Crystal record: LaCo2SnSi (I4mm)

LaCo2SnSi was derived from LaCo2Ge2 (I4/mmm) by replacing 50% of the Ge by Si in an ordered pattern, then replacing Ge by Sn.

Method
r2SCAN: meta-GGA DFT (our DFT code), gave the structure
HSE06: hybrid DFT (our DFT code), relaxed for itself
PBEsol: plane-wave DFT (our DFT code), relaxed for itself
PET-OMat-S: machine-learned potential, relaxed for itself

Computing times, on virtual CPUs of a shared AMD EPYC server
Method | k-points | One run
r2SCAN (our DFT code) | 10×10×10 | 66 s on 1 CPU
PBEsol (our DFT code) | 10×10×10 | 47 s on 1 CPU
mBEEF (VASP) | 10×10×10 | not given
r2SCAN+rVV10 (our DFT code) | 10×10×10 | 45 s on 1 CPU
HSE06 (our DFT code) | 8×8×8 | 2.1 min on 6 CPUs
PET-OMat-S | n/a | under 1 s on 1 CPU
PBEsol+DMFT (w2dynamics) | 10×10×10 | not given
One run is the wall time to compute the 5-atom cell from scratch, at fixed geometry with those k-points, plus any analysis of its bands, orbitals and charges, which differs between methods. DMFT's k-points and times are for primitive cells, which can have fewer atoms, and one run covers its bands and all the iterations of its loop.

The properties listed below are for a state with no moment on Co. HSE06 tends to make a metal's bands too wide and its moments too large, so a GGA is often nearer to measurement. The density of states is a broadened average over interpolated bands, and can be 20% or more from the value at the Fermi level itself.

Properties
Property | Method and value
Formation energy (eV/atom) | r2SCAN gives −0.442, HSE06 gives −0.360, PBEsol gives −0.561, PET-OMat-S gives −0.517
Volume per atom (Å³) | r2SCAN gives 18.17, HSE06 gives 17.89, PBEsol gives 17.66, PET-OMat-S gives 18.42
Bulk modulus (GPa) | PBEsol gives 114, PET-OMat-S gives 96
Density of states at E_F (states/eV per atom) | r2SCAN gives 0.62, HSE06 gives 0.28, PBEsol gives 0.77
Shear modulus (GPa) | PBEsol gives 59, PET-OMat-S gives 49
Debye temperature from elasticity (K) | PBEsol gives 355, PET-OMat-S gives 324

It has no band gap in r2SCAN, and the states at the Fermi level are mainly Co d and La d. It has none in HSE06 either. Dynamical mean-field theory (PBEsol+DMFT in w2dynamics; U = 7.3 eV and J = 0.88 eV on Co d; no 4f states) describes the paramagnet at 600 K. Such results depend on U and J. The paramagnet is a Fermi liquid. It has a mass enhancement of 1.4 and no large unscreened d moment.

Stability
At 0 K, r2SCAN finds no imaginary vibration at the zone centre.

Structure
data_LaCo2SnSi
_symmetry_space_group_name_H-M 'I4mm'
_symmetry_Int_Tables_number 107
_cell_length_a 4.079
_cell_length_b 4.079
_cell_length_c 10.916
_cell_angle_alpha 90
_cell_angle_beta 90
_cell_angle_gamma 90
loop_
_atom_site_label
_atom_site_fract_x
_atom_site_fract_y
_atom_site_fract_z
Co1 0 0.5 0.2659
Si1 0 0 0.3546
Sn1 0 0 0.6301
La1 0 0 0.9836